Relaxed structures: MnVP2

In MnVP2, every V atom was replaced by Ti, Cr or Nb. Each began in the structure of MnVP2, and the atoms and the lattice relaxed within its symmetry.

MnVP2 (P-3m1), spin-polarized, unstable to distortion according to a learned potential, relaxed in PBE:
{"group": "P-3m1", "cell": {"a": 3.191, "c": 5.906}, "sites": [["Mn", "1b", 0, 0, 0.5], ["P", "2d", "1/3", "2/3", 0.2607], ["V", "1a", 0, 0, 0]]}

MnNbP2 (P-3m1), spin-polarized, relaxed in PBE:
{"group": "P-3m1", "cell": {"a": 3.317, "c": 6.064}, "sites": [["Mn", "1b", 0, 0, 0.5], ["Nb", "1a", 0, 0, 0], ["P", "2d", "1/3", "2/3", 0.2769]]}

MnCrP2 (P-3m1), held on the lattice of MnVP2, spin-polarized, relaxed in PBE:
{"group": "P-3m1", "cell": {"a": 3.19, "c": 5.907}, "sites": [["Cr", "1a", 0, 0, 0], ["Mn", "1b", 0, 0, 0.5], ["P", "2d", "1/3", "2/3", 0.2533]]}
